Relaxed structures: ZrMoS3Te

In ZrMoS3Te, every Zr atom was replaced by Ti, Sn or Hf. Each began in the structure of ZrMoS3Te, and the atoms and the lattice relaxed within its symmetry.

TiMoS3Te (P3m1), held on the lattice of ZrMoS3Te, relaxed in PBE+D3(BJ) (GPAW):
{"group": "P3m1", "cell": {"a": 3.319, "c": 12.795}, "sites": [["Mo", "1c", "2/3", "1/3", 0.7414], ["S", "1a", 0, 0, 0.6229], ["S", "1a", 0, 0, 0.86], ["S", "1c", "2/3", "1/3", 0.3845], ["Te", "1c", "2/3", "1/3", 0.116], ["Ti", "1a", 0, 0, 0.2751]]}
